Na2SrCaMg2Si2N6 (C2)

This crystal was modelled from LiCaMgSiN3 (C2/m) by replacing 50% of the Ca by Sr in an ordered pattern, then replacing Li by Na.

Structure relaxed by HSE06 in the program VASP. Also run on that structure: r2SCAN+rVV10 (VASP). Relaxed separately: r2SCAN (VASP) and the machine-learned potential MACE-MPA-0+D3(BJ).

Computing times, on virtual CPUs of a shared Intel Xeon server
Method | k-points | One run
HSE06 (VASP) | 3×3×3 | 4.2 min on 16 CPUs
r2SCAN (VASP) | 6×6×5 | 3 min on 8 CPUs
r2SCAN+rVV10 (VASP) | 6×6×5 | 14 min on 2 CPUs
DD-r2SCANH (VASP) | 3×3×3 | 3 min on 16 CPUs
MACE-MPA-0+D3(BJ) | n/a | under 1 s on 1 CPU
One run is the wall time to compute the 14-atom cell from scratch, at fixed geometry with those k-points, plus any analysis of its bands, orbitals and charges, which differs between methods. One run of DD-r2SCANH (VASP) leaves out the run for its permittivity. Semilocal runs correct the energies, forces and stresses of HSE06 (VASP) for a coarse k-mesh, and a single run's time leaves them out.

The HSE06 k-mesh is coarse, which can put its gap about 0.05 eV off.

data_Na2SrCaMg2Si2N6
_symmetry_space_group_name_H-M 'C2'
_symmetry_Int_Tables_number 5
_cell_length_a 5.663
_cell_length_b 9.819
_cell_length_c 6.443
_cell_angle_alpha 90
_cell_angle_beta 100
_cell_angle_gamma 90
loop_
_atom_site_label
_atom_site_fract_x
_atom_site_fract_y
_atom_site_fract_z
Na1 0.1612 0.0006 0.3861
N1 0.3087 0.9918 0.0823
N2 0.236 0.3529 0.3139
N3 0.2725 0.1488 0.694
Mg1 0 0.265 0.5
Mg2 0 0.7368 0.5
Si1 0.1237 0.4985 0.1788
Sr1 0 0.1956 0
Ca1 0 0.8173 0

Property | HSE06 | r2SCAN | MACE-MPA-0+D3(BJ) | r2SCAN+rVV10
Band gap (eV) | 3.70 | 3.07 | n/a | 3.02
Formation energy (eV/atom) | −0.943 | −1.095 | −1.062 | n/a
Volume per atom (Å³) | 12.60 | 12.60 | 12.62 | n/a
Bulk modulus (GPa) | n/a | n/a | 111 | n/a
Harmonic-mean electron mass (m_e) | 0.368 | 0.379 | n/a | n/a

In HSE06 the gap is indirect. HLE17 in the program VASP has no result, as it failed a test of convergence.

At 0 K, MACE-MPA-0+D3(BJ) finds no imaginary vibration at the zone centre.